Trigonal SiSbCl from first principles

This crystal was derived from SiAsI (P3m1; itself made from PtTe2 by substitution) by replacing As by Sb, then replacing I by Cl.

How was it computed?
We optimised the atoms and lattice with plane-wave rev-vdW-DF2 in VASP, keeping the symmetry.

Computing times, on virtual CPUs of a shared server
Method | k-points | One run
rev-vdW-DF2 (VASP) | 10×10×6 | 33 s on 1 CPU
r2SCAN+rVV10 (VASP) | 10×10×6 | 2.6 min on 1 CPU
One run is the wall time to compute the 3-atom cell from scratch, at fixed geometry with those k-points, plus any analysis of its bands, orbitals and charges, which differs between methods.

A machine-learned potential finds that this structure, once disturbed, distorts and gains at least 364 meV per atom. The density of states is a broadened average over interpolated bands, and can be 20% or more from the value at the Fermi level itself. The orbitals' densities at the program's own Fermi level add up to more than the rev-vdW-DF2 density of states. Two such values in three are over 10% too low, and some by half. The Fermi velocity is from interpolated bands, which at times puts it 10 to 20% too low.

Where are the atoms?
The crystal is trigonal (P3m1). Its primitive cell in JSON:
{"lattice_angstrom": [[3.9838, 0.0, 0.0], [-1.9919, 3.4501, 0.0], [0.0, 0.0, 5.5288]], "species": ["Si", "Sb", "Cl"], "fractional": [[0.3333, 0.6667, 0.9604], [0.0, 0.0, 0.7428], [0.6667, 0.3333, 0.2968]]}

What does the calculation predict?
Formation energy (eV/atom): rev-vdW-DF2 gives −0.034
Volume per atom (Å³): rev-vdW-DF2 gives 25.33
Density of states at E_F (states/eV per atom): rev-vdW-DF2 gives 0.24
Mean Fermi velocity (10⁵ m/s): rev-vdW-DF2 gives 4.1

It has no band gap in rev-vdW-DF2, and the states at the Fermi level are mainly Cl p and Sb p.